Computed properties of Zr2Te4SeS (Pm)

Zr2Te4SeS was built from TiS3 (P21/m) by replacing 66.7% of the S by Te in an ordered pattern, then replacing Ti by Zr, then replacing 50% of the S by Se in an ordered pattern.

We optimised the atoms and lattice with plane-wave r2SCAN+D3(BJ) in our DFT code, keeping the symmetry. We then ran the hybrid HSE12s (our DFT code) on the result. For comparison we relaxed it with the hybrid HSE06+D3(BJ) (our DFT code) and rVV10 (our DFT code).

Computing times, on virtual CPUs of a shared Intel Xeon server
Method | k-points | One run
r2SCAN+D3(BJ) (our DFT code) | 7×9×4 | 4.9 min on 1 CPU
rVV10 (our DFT code) | 7×9×4 | 3.4 min on 1 CPU
r2SCAN+D3(BJ)-ATM (our DFT code) | 7×9×4 | 2.2 min on 4 CPUs
SCAN+rVV10 (VASP) | 7×9×4 | not given
HSE12s (our DFT code) | 6×7×3 | 6.8 min on 4 CPUs
HSE06+D3(BJ) (our DFT code) | 6×7×3 | 2.9 min on 4 CPUs
One run is the wall time to compute the 8-atom cell from scratch, at fixed geometry with those k-points, plus any analysis of its bands, orbitals and charges, which differs between methods.

The formation energy's elemental references include the S8 molecule. HSE06+D3(BJ) (our DFT code): In tests on layered crystals, this functional made a layer's own lattice about 1% too small, and put the layers about 3% too close. HSE06+D3(BJ) tends to make a metal's bands too wide and its moments too large, so a GGA is often nearer to measurement. HSE12s tends to make a metal's bands too wide and its moments too large, so a GGA is often nearer to measurement. HSE12s is a refit of the screened hybrid HSE06, with more exact exchange of half the range. The density of states is a broadened average over interpolated bands, and can be 20% or more from the value at the Fermi level itself. A review of the runs doubts the density of states from rVV10 (our DFT code), as this method may have relaxed the cell to another structure than the given one.

The crystal is monoclinic (Pm). Its primitive cell in POSCAR format:
Zr2Te4SeS
1.0
5.6256 0 -0.117
0 3.8807 0
-1.5266 0 9.9492
Se S Te Zr
1 1 4 2
Direct
0.0797 0.75 0.8156
0.9444 0.25 0.1926
0.625 0.75 0.8529
0.3566 0.25 0.1425
0.7284 0.75 0.4438
0.269 0.25 0.5537
0.1909 0.75 0.3266
0.8061 0.25 0.6723

Formation energy (eV/atom): r2SCAN+D3(BJ) gives −0.995, HSE06+D3(BJ) gives −1.045, rVV10 gives −0.818
Volume per atom (Å³): r2SCAN+D3(BJ) gives 27.06, HSE06+D3(BJ) gives 24.81, rVV10 gives 27.45
Bulk modulus (GPa): rVV10 gives 38
Density of states within 0.4 eV of E_F (states/eV per atom): r2SCAN+D3(BJ) gives 0.17, HSE06+D3(BJ) gives 0.13, rVV10 gives 0.27, HSE12s gives 0.13
Shear modulus (GPa): rVV10 gives 23

It has no band gap in r2SCAN+D3(BJ). It has none in HSE12s or HSE06+D3(BJ) either.

At 0 K, r2SCAN+D3(BJ) finds no imaginary vibration at the zone centre.